Relaxed structures: Ti2Ru2IrRhAl2

In Ti2Ru2IrRhAl2, one Ir atom in 4 was replaced by Co or Ni. All runs used one cell of 32 atoms, in which the atoms and the lattice relaxed.

Co substituting for Ir in Ti2Ru2IrRhAl2 (I4mm), 1 in 4, relaxed in r2SCAN:
{"group": "I4mm", "cell": {"a": 6.088, "c": 23.891}, "sites": [["Al", "8c", 0.2454, 0.2454, 0.2503], ["Al", "8c", 0.2493, 0.2493, 0.9985], ["Co", "2a", 0, 0, 0.3137], ["Ir", "2a", 0, 0, 0.8112], ["Ir", "4b", 0, 0.5, 0.0619], ["Rh", "2a", 0, 0, 0.0612], ["Rh", "2a", 0, 0, 0.5609], ["Rh", "4b", 0, 0.5, 0.3112], ["Ru", "2a", 0, 0, 0.1881], ["Ru", "2a", 0, 0, 0.4365], ["Ru", "2a", 0, 0, 0.6879], ["Ru", "2a", 0, 0, 0.9365], ["Ru", "4b", 0, 0.5, 0.188], ["Ru", "4b", 0, 0.5, 0.4367], ["Ti", "8c", 0.2474, 0.2474, 0.3758], ["Ti", "8c", 0.2493, 0.2493, 0.6275]]}

Co substituting for Ir in Ti2Ru2IrRhAl2 (I4mm), 1 in 4, relaxed in PBEsol:
{"group": "I4mm", "cell": {"a": 6.064, "c": 23.78}, "sites": [["Al", "8c", 0.2452, 0.2452, 0.7504], ["Al", "8c", 0.2493, 0.2493, 0.4985], ["Co", "2a", 0, 0, 0.8139], ["Ir", "2a", 0, 0, 0.3112], ["Ir", "4b", 0, 0.5, 0.062], ["Rh", "2a", 0, 0, 0.0609], ["Rh", "2a", 0, 0, 0.5612], ["Rh", "4b", 0, 0.5, 0.3112], ["Ru", "2a", 0, 0, 0.1879], ["Ru", "2a", 0, 0, 0.4363], ["Ru", "2a", 0, 0, 0.6878], ["Ru", "2a", 0, 0, 0.9365], ["Ru", "4b", 0, 0.5, 0.1879], ["Ru", "4b", 0, 0.5, 0.4366], ["Ti", "8c", 0.2473, 0.2473, 0.8758], ["Ti", "8c", 0.2493, 0.2493, 0.1275]]}

Ni substituting for Ir in Ti2Ru2IrRhAl2 (I4mm), 1 in 4, relaxed in r2SCAN:
{"group": "I4mm", "cell": {"a": 6.101, "c": 23.854}, "sites": [["Al", "8c", 0.2474, 0.2474, 0.25], ["Al", "8c", 0.2499, 0.2499, 0.9989], ["Ir", "2a", 0, 0, 0.8115], ["Ir", "4b", 0, 0.5, 0.0622], ["Ni", "2a", 0, 0, 0.3114], ["Rh", "2a", 0, 0, 0.0609], ["Rh", "2a", 0, 0, 0.5606], ["Rh", "4b", 0, 0.5, 0.3117], ["Ru", "2a", 0, 0, 0.1883], ["Ru", "2a", 0, 0, 0.4357], ["Ru", "2a", 0, 0, 0.6878], ["Ru", "2a", 0, 0, 0.9365], ["Ru", "4b", 0, 0.5, 0.1882], ["Ru", "4b", 0, 0.5, 0.4369], ["Ti", "8c", 0.2488, 0.2488, 0.3762], ["Ti", "8c", 0.2496, 0.2496, 0.6273]]}

Ni substituting for Ir in Ti2Ru2IrRhAl2 (I4mm), 1 in 4, relaxed in PBEsol:
{"group": "I4mm", "cell": {"a": 6.077, "c": 23.745}, "sites": [["Al", "8c", 0.2471, 0.2471, 0.2501], ["Al", "8c", 0.2499, 0.2499, 0.9989], ["Ir", "2a", 0, 0, 0.8116], ["Ir", "4b", 0, 0.5, 0.0622], ["Ni", "2a", 0, 0, 0.3115], ["Rh", "2a", 0, 0, 0.061], ["Rh", "2a", 0, 0, 0.5606], ["Rh", "4b", 0, 0.5, 0.3117], ["Ru", "2a", 0, 0, 0.1881], ["Ru", "2a", 0, 0, 0.4355], ["Ru", "2a", 0, 0, 0.6878], ["Ru", "2a", 0, 0, 0.9363], ["Ru", "4b", 0, 0.5, 0.188], ["Ru", "4b", 0, 0.5, 0.4368], ["Ti", "8c", 0.2488, 0.2488, 0.3762], ["Ti", "8c", 0.2496, 0.2496, 0.6273]]}
